Relaxed structures: HgCd3S3Se

One point defect at a time was put into HgCd3S3Se: Cd vacancy (next to 4 S); S-on-Hg antisite; Cd interstitial. The perfect cell has 32 atoms. Its lattice was held, and the atoms relaxed.

A neutral Cd vacancy (next to 4 S) in HgCd3S3Se (P3m1), 32-atom cell, spin-polarized, relaxed in r2SCAN (VASP):
{"group": "P3m1", "cell": {"a": 8.439, "c": 13.744}, "sites": [["Cd", "1b", "1/3", "2/3", 0.2558], ["Cd", "1c", "2/3", "1/3", 0.9882], ["Cd", "3d", 0.1697, 0.3395, 0.9856], ["Cd", "3d", 0.3294, 0.1647, 0.7448], ["Cd", "3d", 0.3328, 0.1664, 0.2574], ["Hg", "1c", "2/3", "1/3", 0.5024], ["Hg", "3d", 0.1688, 0.3376, 0.5139], ["S", "1b", "1/3", "2/3", 0.4405], ["S", "1b", "1/3", "2/3", 0.9286], ["S", "1c", "2/3", "1/3", 0.6897], ["S", "3d", 0.1689, 0.3378, 0.6942], ["S", "3d", 0.3304, 0.1652, 0.4423], ["S", "3d", 0.333, 0.1665, 0.9329], ["Se", "1c", "2/3", "1/3", 0.1847], ["Se", "3d", 0.1666, 0.3332, 0.183]]}

A neutral Cd vacancy (next to 4 S) in HgCd3S3Se (P3m1), 32-atom cell, spin-polarized, relaxed in PBEsol (VASP) (doubtful):
{"group": "P3m1", "cell": {"a": 8.364, "c": 13.637}, "sites": [["Cd", "1a", 0, 0, 0.2573], ["Cd", "1b", "1/3", "2/3", 0.9856], ["Cd", "3d", 0.3215, 0.1608, 0.9854], ["Cd", "3d", 0.5, 0, 0.2579], ["Cd", "3d", 0.5039, 0.0078, 0.7446], ["Hg", "1b", "1/3", "2/3", 0.5052], ["Hg", "3d", 0.3309, 0.1655, 0.5143], ["S", "1a", 0, 0, 0.4416], ["S", "1a", 0, 0, 0.9212], ["S", "1b", "1/3", "2/3", 0.6915], ["S", "3d", 0.3243, 0.1621, 0.6946], ["S", "3d", 0.5009, 0.0019, 0.933], ["S", "3d", 0.5011, 0.0022, 0.4427], ["Se", "1b", "1/3", "2/3", 0.1832], ["Se", "3d", 0.3333, 0.1666, 0.1831]]}

A neutral S-on-Hg antisite in HgCd3S3Se (P3m1), 32-atom cell, relaxed in r2SCAN (VASP):
32
Lattice="8.4393 0 0 -4.2197 7.3087 0 0 0 13.744" pbc="T T T"
Se 0.022 2.423 2.469
Se 4.27 2.324 2.642
Se -2.114 5.987 2.604
Se 2.111 6.035 2.598
Cd 2.085 1.148 3.476
Cd 4.2 4.78 3.531
Cd 6.444 1.157 3.598
Cd 0.015 4.777 3.649
S -0.028 6.469 5.682
S 1.688 1.522 6.03
S 6.805 1.641 6.084
S 0.043 2.821 6.084
S 4.201 5.036 6.117
Hg -1.937 5.929 7.123
Hg 1.99 6.133 7.055
Hg 3.682 2.835 7.155
S 4.175 2.219 9.506
S 0.025 2.277 9.453
S 2.106 5.94 9.549
S -2.13 5.896 9.592
Cd 6.434 1.118 10.275
Cd 0.009 4.609 10.331
Cd 4.19 4.659 10.348
Cd 1.998 1.075 10.363
S 6.294 1.105 12.836
S 2.122 1.079 12.905
S 4.2 4.739 12.888
S -0.001 4.783 12.872
Cd -0.017 2.323 13.569
Cd 4.215 2.31 13.728
Cd -2.122 5.952 13.692
Cd 2.102 5.996 13.684

A neutral S-on-Hg antisite in HgCd3S3Se (P3m1), 32-atom cell, relaxed in PBEsol (VASP):
32
Lattice="8.3645 0 0 -4.1822 7.2439 0 0 0 13.6372" pbc="T T T"
Se 0.026 2.381 2.468
Se 4.239 2.303 2.616
Se -2.077 5.917 2.584
Se 2.071 5.96 2.577
Cd 2.084 1.122 3.455
Cd 4.162 4.745 3.496
Cd 6.381 1.124 3.568
Cd 0.012 4.703 3.665
S -0.029 6.417 5.635
S 1.69 1.475 5.986
S 6.725 1.588 6.037
S 0.039 2.78 6.052
S 4.163 4.983 6.06
Hg 2.005 6.118 6.995
Hg 3.667 2.781 7.092
Hg -1.964 5.913 7.051
S 0.021 2.262 9.342
S 4.142 2.215 9.445
S -2.107 5.868 9.517
S 2.081 5.905 9.477
Cd 6.381 1.121 10.208
Cd 0.005 4.572 10.233
Cd 1.976 1.086 10.288
Cd 4.154 4.642 10.259
S 6.24 1.1 12.745
S 2.099 1.077 12.809
S -0.003 4.739 12.76
S 4.163 4.705 12.785
Cd -0.018 2.31 13.478
Cd 4.176 2.3 13.617
Cd -2.101 5.903 13.582
Cd 2.079 5.942 13.572

A neutral Cd interstitial in HgCd3S3Se (P3m1), 32-atom cell, relaxed in r2SCAN (VASP):
33
Lattice="8.4393 0 0 -4.2197 7.3087 0 0 0 13.744" pbc="T T T"
Se -2.17 6.055 2.407
Se -0.037 2.415 2.519
Se 4.108 2.41 2.525
Se 2.03 6.006 2.523
Cd 6.257 1.175 3.309
Cd 4.197 4.861 3.442
Cd 2.03 1.127 3.475
Cd -0.118 4.849 3.477
S 6.296 1.198 5.916
S 2.007 1.125 5.991
S -0.133 4.829 5.992
S 4.186 4.858 5.957
Hg 4.232 2.326 6.755
Hg 2.011 6.16 6.77
Cd -0.12 2.367 6.883
Hg -2.198 6.041 6.871
Hg 2.099 3.645 8.17
S -2.165 6.058 9.446
S -0.183 2.329 9.529
S 4.3 2.331 9.54
S 2.059 6.211 9.543
Cd 2.066 1.193 10.217
Cd -0.044 4.844 10.217
Cd 4.166 4.839 10.238
Cd 6.274 1.187 10.572
S 2.045 1.19 12.771
S -0.057 4.829 12.77
S 4.147 4.83 12.788
S 6.268 1.182 13.062
Cd -2.171 6.055 13.509
Cd -0.018 2.425 13.619
Cd 4.111 2.419 13.622
Cd 2.041 6.004 13.621

A neutral Cd interstitial in HgCd3S3Se (P3m1), 32-atom cell, relaxed in PBEsol (VASP):
33
Lattice="8.3645 0 0 -4.1822 7.2439 0 0 0 13.6372" pbc="T T T"
Se -2.15 6.002 2.396
Se -0.035 2.395 2.494
Se 4.072 2.392 2.502
Se 2.014 5.953 2.499
Cd 6.203 1.166 3.296
Cd 4.157 4.817 3.428
Cd 2.014 1.123 3.457
Cd -0.112 4.805 3.46
S 6.233 1.185 5.868
S 4.145 4.814 5.928
S 1.996 1.132 5.955
S -0.115 4.786 5.958
Hg 4.194 2.322 6.709
Hg 2.009 6.098 6.722
Cd -0.125 2.343 6.811
Hg -2.168 5.995 6.808
Hg 2.063 3.603 8.152
S -0.186 2.303 9.436
S 4.257 2.309 9.443
S -2.149 6.002 9.364
S 2.037 6.151 9.448
Cd 2.043 1.177 10.135
Cd -0.052 4.796 10.135
Cd 4.128 4.795 10.154
Cd 6.213 1.172 10.491
S 2.029 1.179 12.665
S -0.057 4.787 12.664
S 4.113 4.788 12.681
S 6.212 1.171 12.96
Cd -2.151 6.001 13.409
Cd -0.014 2.405 13.508
Cd 4.073 2.401 13.514
Cd 2.024 5.948 13.511
